Relaxed structures: Ag2S

Films of Ag2S with (100) faces were cut to different thicknesses. Each has the bulk's composition, and bare surfaces. The in-plane lattice was held at the bulk's, and all atoms relaxed.

The (100) surface of Ag2S (P43212), 4.5 Å film, relaxed in r2SCAN:
12
Lattice="4.5007 0 0 0 11.93 0 0 0 15.9419" pbc="T T F"
S 0.04 5.891 6.611
S 4.461 11.864 6.601
Ag 2.249 4.879 7.228
Ag 2.251 10.848 7.212
Ag 3.174 1.921 7.338
Ag 1.327 7.883 7.336
Ag 0.924 1.061 8.604
Ag 3.577 7.03 8.606
Ag 0.001 4.064 8.73
Ag 4.5 10.034 8.714
S 2.21 3.048 9.341
S 2.29 9.021 9.331

The (100) surface of Ag2S (P43212), 4.5 Å film, relaxed in PBEsol:
12
Lattice="4.4578 0 0 0 11.5772 0 0 0 15.9419" pbc="T T F"
S 0.054 5.717 6.595
S 4.404 11.512 6.587
Ag 2.232 4.74 7.241
Ag 2.225 10.532 7.227
Ag 3.096 1.863 7.343
Ag 1.362 7.648 7.34
Ag 0.867 1.032 8.599
Ag 3.591 6.823 8.601
Ag 4.454 3.94 8.715
Ag 0.003 9.732 8.701
S 2.283 8.755 9.347
S 2.175 2.96 9.355

The (100) surface of Ag2S (P43212), 8.9 Å film, relaxed in r2SCAN:
24
Lattice="4.5007 0 0 0 11.93 0 0 0 20.4001" pbc="T T F"
S 4.24 0.078 6.315
S 0.26 6.047 6.315
Ag 2.514 5.507 6.857
Ag 1.987 11.468 6.858
Ag 3.512 1.86 7.733
Ag 0.989 7.829 7.733
Ag 0.148 4.552 8.457
Ag 4.352 10.517 8.46
S 2.33 3.318 9.245
S 2.171 9.284 9.248
Ag 1.241 1.019 9.368
Ag 3.261 6.985 9.367
Ag 3.491 1.963 11.032
Ag 1.01 7.927 11.033
S 4.421 5.629 11.152
S 0.08 11.595 11.156
Ag 2.102 4.395 11.94
Ag 2.398 10.361 11.943
Ag 1.262 1.122 12.667
Ag 3.239 7.084 12.667
Ag 4.237 3.445 13.542
Ag 0.263 9.406 13.543
S 1.99 2.905 14.085
S 2.51 8.866 14.085

The (100) surface of Ag2S (P43212), 8.9 Å film, relaxed in PBEsol:
24
Lattice="4.4578 0 0 0 11.5772 0 0 0 20.4001" pbc="T T F"
S 4.181 0.104 6.323
S 0.276 5.897 6.323
Ag 2.508 5.383 6.894
Ag 1.95 11.167 6.895
Ag 3.51 1.837 7.797
Ag 0.948 7.63 7.797
Ag 0.174 4.479 8.47
Ag 4.283 10.269 8.474
S 2.308 3.278 9.28
S 2.15 9.067 9.283
Ag 1.258 1.006 9.4
Ag 3.201 6.796 9.399
Ag 3.486 1.888 11
Ag 0.973 7.676 11.002
S 4.379 5.404 11.117
S 0.079 11.194 11.12
Ag 2.054 4.203 11.926
Ag 2.402 9.993 11.93
Ag 1.281 1.057 12.603
Ag 3.177 6.841 12.603
Ag 4.178 3.305 13.505
Ag 0.279 9.089 13.506
S 1.952 2.79 14.077
S 2.505 8.574 14.077
